Relaxed structures: MnNb2Se6

In MnNb2Se6, every Mn atom was replaced by Fe, Ni or Zn. Each began in the structure of MnNb2Se6, and the atoms and the lattice relaxed within its symmetry.

MnNb2Se6 (C2/m), spin-polarized, not the ground state, relaxed in r2SCAN+rVV10:
{"group": "C2/m", "cell": {"a": 12.745, "b": 3.407, "c": 10.433, "beta": 117.66}, "sites": [["Mn", "2a", 0, 0, 0], ["Nb", "4i", 0.1759, 0.5, 0.2872], ["Se", "4i", 0.0029, 0, 0.2338], ["Se", "4i", 0.1614, 0.5, 0.5401], ["Se", "4i", 0.2131, 0, 0.1221]]}

FeNb2Se6 (C2/m), spin-polarized, unstable to distortion according to a learned potential, relaxed in r2SCAN+rVV10:
{"group": "C2/m", "cell": {"a": 12.764, "b": 3.401, "c": 10.394, "beta": 118.76}, "sites": [["Fe", "2a", 0, 0, 0], ["Nb", "4i", 0.1726, 0.5, 0.2832], ["Se", "4i", 0.0005, 0, 0.2301], ["Se", "4i", 0.1625, 0.5, 0.5404], ["Se", "4i", 0.2121, 0, 0.1207]]}

ZnNb2Se6 (C2/m), relaxed in r2SCAN+rVV10:
{"group": "C2/m", "cell": {"a": 12.748, "b": 3.394, "c": 10.522, "beta": 116.01}, "sites": [["Nb", "4i", 0.1887, 0.5, 0.2913], ["Se", "4i", 0.0157, 0, 0.2415], ["Se", "4i", 0.1577, 0.5, 0.535], ["Se", "4i", 0.2256, 0, 0.1289], ["Zn", "2a", 0, 0, 0]]}
